Crystal record: PbSiBi2 (P3m1)

The starting structure is that of GaN (P6_3mc), with N replaced by Bi and Ga replaced by equal parts of Pb and Si in one ordered arrangement.

How was it computed?
The geometry is from PBEsol (VASP, 450 eV cutoff) under symmetry constraints. Values from the machine-learned potential PET-MAD-S 1.6 follow a separate relaxation.

Computing times, on virtual CPUs of a shared server
Method | k-points | One run
PBEsol (VASP) | 8×8×5 | 57 s on 1 CPU
r2SCAN (VASP) | 8×8×5 | 4.9 min on 1 CPU
PET-MAD-S 1.6 | n/a | under 1 s on 1 CPU
One run is the wall time to compute the 4-atom cell from scratch, at fixed geometry with those k-points, plus any analysis of its bands, orbitals and charges, which differs between methods.

A machine-learned potential finds that this structure, once disturbed, distorts and gains at least 50 meV per atom. The density of states is a broadened average over interpolated bands, and can be 20% or more from the value at the Fermi level itself. The Fermi velocity is from interpolated bands, which at times puts it 10 to 20% too low.

Where are the atoms?
The crystal is trigonal (P3m1). Its primitive cell in fractional coordinates:
a, b, c = 4.732, 4.732, 6.829 Å; α, β, γ = 90°, 90°, 120°
Si 0.6667 0.3333 0.8819
Pb 0 0 0.5372
Bi 0 0 0.0083
Bi 0.6667 0.3333 0.3227

What does the calculation predict?
Property | Method and value
Formation energy (eV/atom) | PBEsol gives 0.347, PET-MAD-S 1.6 gives 0.370
Volume per atom (Å³) | PBEsol gives 33.11, PET-MAD-S 1.6 gives 38.20
Density of states at E_F (states/eV per atom) | PBEsol gives 0.28
Mean Fermi velocity (10⁵ m/s) | PBEsol gives 6.6

It has no band gap in PBEsol.

What is known of its stability?
At 0 K, PET-MAD-S 1.6 finds almost no stiffness against one strain. In PBEsol it is unstable against its elements.